Relaxed structures: InAlAs2

The amount of Sn in InAlAs2 was varied, by putting it in place of one As atom (next to 1 Al and 3 In) in cells of 28, 16 and 8 atoms. In each cell the atoms and the lattice relaxed.

InAlAs2 (R3m), relaxed in r2SCAN (VASP):
{"group": "R3m", "cell": {"a": 4.163, "c": 20.434}, "sites": [["Al", "3a", 0, 0, 0.9997], ["As", "3a", 0, 0, 0.1194], ["As", "3a", 0, 0, 0.6301], ["In", "3a", 0, 0, 0.5007]]}

InAlAs2 (R3m), relaxed in PBEsol (GPAW):
{"group": "R3m", "cell": {"a": 4.156, "c": 20.367}, "sites": [["Al", "3a", 0, 0, 0.0004], ["As", "3a", 0, 0, 0.3701], ["As", "3a", 0, 0, 0.8802], ["In", "3a", 0, 0, 0.4993]]}

InAlAs2 (R3m), relaxed in rSCAN (GPAW):
{"group": "R3m", "cell": {"a": 4.16, "c": 20.412}, "sites": [["Al", "3a", 0, 0, 0.9998], ["As", "3a", 0, 0, 0.1195], ["As", "3a", 0, 0, 0.63], ["In", "3a", 0, 0, 0.5007]]}

Sn substituting for As (next to 1 Al and 3 In) in InAlAs2 (R3m), 7.14% Sn, relaxed in r2SCAN (VASP):
{"group": "R3", "cell": {"a": 11.025, "c": 20.737}, "sites": [["Al", "3a", 0, 0, 0.9911], ["Al", "9b", 0.0493, 0.8108, 0.6677], ["Al", "9b", 0.1434, 0.4277, 0.9999], ["As", "3a", 0, 0, 0.6304], ["As", "9b", 0.0465, 0.8096, 0.7863], ["As", "9b", 0.0489, 0.808, 0.2992], ["As", "9b", 0.1404, 0.4257, 0.627], ["As", "9b", 0.1457, 0.4293, 0.1186], ["In", "3a", 0, 0, 0.5018], ["In", "9b", 0.0482, 0.8048, 0.172], ["In", "9b", 0.1393, 0.4258, 0.4996], ["Sn", "3a", 0, 0, 0.1158]]}

Sn substituting for As (next to 1 Al and 3 In) in InAlAs2 (R3m), 7.14% Sn, relaxed in PBE (VASP):
{"group": "R3", "cell": {"a": 11.148, "c": 20.972}, "sites": [["Al", "3a", 0, 0, 0.991], ["Al", "9b", 0.0493, 0.8109, 0.6677], ["Al", "9b", 0.1434, 0.4275, 0.9999], ["As", "3a", 0, 0, 0.6304], ["As", "9b", 0.0466, 0.8094, 0.7863], ["As", "9b", 0.049, 0.8081, 0.2994], ["As", "9b", 0.1406, 0.4258, 0.6271], ["As", "9b", 0.1456, 0.4288, 0.1186], ["In", "3a", 0, 0, 0.5016], ["In", "9b", 0.048, 0.8052, 0.1721], ["In", "9b", 0.1394, 0.4259, 0.4995], ["Sn", "3a", 0, 0, 0.1154]]}

Sn substituting for As (next to 1 Al and 3 In) in InAlAs2 (R3m), 7.14% Sn, relaxed in PBEsol (SIESTA):
{"group": "R3", "cell": {"a": 11.064, "c": 20.817}, "sites": [["Al", "3a", 0, 0, 0.9909], ["Al", "9b", 0.0495, 0.811, 0.6676], ["Al", "9b", 0.1435, 0.4275, 0.9997], ["As", "3a", 0, 0, 0.6303], ["As", "9b", 0.0467, 0.8093, 0.7865], ["As", "9b", 0.0492, 0.8082, 0.2993], ["As", "9b", 0.1405, 0.4258, 0.6269], ["As", "9b", 0.1458, 0.4289, 0.1187], ["In", "3a", 0, 0, 0.5019], ["In", "9b", 0.048, 0.8056, 0.1722], ["In", "9b", 0.1394, 0.4257, 0.4996], ["Sn", "3a", 0, 0, 0.1155]]}

Sn substituting for As (next to 1 Al and 3 In) in InAlAs2 (R3m), 12.5% Sn, relaxed in r2SCAN (VASP):
{"group": "R3m", "cell": {"a": 8.332, "c": 21.01}, "sites": [["Al", "3a", 0, 0, 0.007], ["Al", "9b", 0.0019, 0.501, 0.9995], ["As", "3a", 0, 0, 0.3714], ["As", "9b", 0.0016, 0.5008, 0.37], ["As", "9b", 0.0021, 0.501, 0.8808], ["In", "3a", 0, 0, 0.4998], ["In", "9b", 0.1688, 0.3377, 0.8285], ["Sn", "3a", 0, 0, 0.8855]]}

Sn substituting for As (next to 1 Al and 3 In) in InAlAs2 (R3m), 12.5% Sn, relaxed in PBE (VASP):
{"group": "R3m", "cell": {"a": 8.423, "c": 21.278}, "sites": [["Al", "3a", 0, 0, 0.0073], ["Al", "9b", 0.0024, 0.5012, 0.9994], ["As", "3a", 0, 0, 0.3716], ["As", "9b", 0.0017, 0.5009, 0.3698], ["As", "9b", 0.0025, 0.5012, 0.8809], ["In", "3a", 0, 0, 0.5001], ["In", "9b", 0.1686, 0.3372, 0.8283], ["Sn", "3a", 0, 0, 0.8861]]}

Sn substituting for As (next to 1 Al and 3 In) in InAlAs2 (R3m), 12.5% Sn, relaxed in PBEsol (GPAW):
{"group": "R3m", "cell": {"a": 8.307, "c": 20.954}, "sites": [["Al", "3a", 0, 0, 0.0077], ["Al", "9b", 0.0025, 0.5012, 0.9993], ["As", "3a", 0, 0, 0.3721], ["As", "9b", 0.0023, 0.5011, 0.3701], ["As", "9b", 0.0028, 0.5014, 0.8803], ["In", "3a", 0, 0, 0.5], ["In", "9b", 0.1681, 0.3362, 0.8283], ["Sn", "3a", 0, 0, 0.886]]}

Sn substituting for As (next to 1 Al and 3 In) in InAlAs2 (R3m), 12.5% Sn, relaxed in rSCAN (GPAW):
{"group": "R3m", "cell": {"a": 8.328, "c": 20.981}, "sites": [["Al", "3a", 0, 0, 0.9932], ["Al", "9b", 0.1676, 0.3352, 0.3338], ["As", "3a", 0, 0, 0.6285], ["As", "9b", 0.1674, 0.3348, 0.9633], ["As", "9b", 0.1677, 0.3353, 0.4526], ["In", "3a", 0, 0, 0.5002], ["In", "9b", 0.0045, 0.5022, 0.5047], ["Sn", "3a", 0, 0, 0.1148]]}

Sn substituting for As (next to 1 Al and 3 In) in InAlAs2 (R3m), 25% Sn, spin-polarized, relaxed in r2SCAN (VASP):
8
Lattice="-4.1522 0 0 2.0761 3.5959 0 0 -2.3973 -14.3832" pbc="T T T"
Al -2.076 1.199 -14.153
As 0 0 -13.391
In 0 0 -10.745
As -2.076 -1.199 -9.755
Al -2.076 -1.199 -7.312
As -2.076 1.199 -6.563
In -2.076 1.199 -3.937
Sn 0 0 -2.463

Sn substituting for As (next to 1 Al and 3 In) in InAlAs2 (R3m), 25% Sn, spin-polarized, relaxed in PBE (VASP):
8
Lattice="-4.1978 0 0 2.0989 3.6354 0 0 -2.4236 -14.5743" pbc="T T T"
Al -2.099 1.212 -14.336
As 0 0 -13.569
In 0 0 -10.887
As -2.099 -1.212 -9.885
Al -2.099 -1.212 -7.414
As -2.099 1.212 -6.656
In -2.099 1.212 -3.996
Sn 0 0 -2.485

Sn substituting for As (next to 1 Al and 3 In) in InAlAs2 (R3m), 25% Sn, spin-polarized, relaxed in PBEsol (SIESTA):
8
Lattice="-4.1641 0 0 2.082 3.6062 0 0 -2.4041 -14.4397" pbc="T T T"
Al -2.082 1.202 -14.213
As 0 0 -13.446
In 0 0 -10.794
As -2.082 -1.202 -9.797
Al -2.082 -1.202 -7.337
As -2.082 1.202 -6.585
In -2.082 1.202 -3.948
Sn 0 0 -2.47
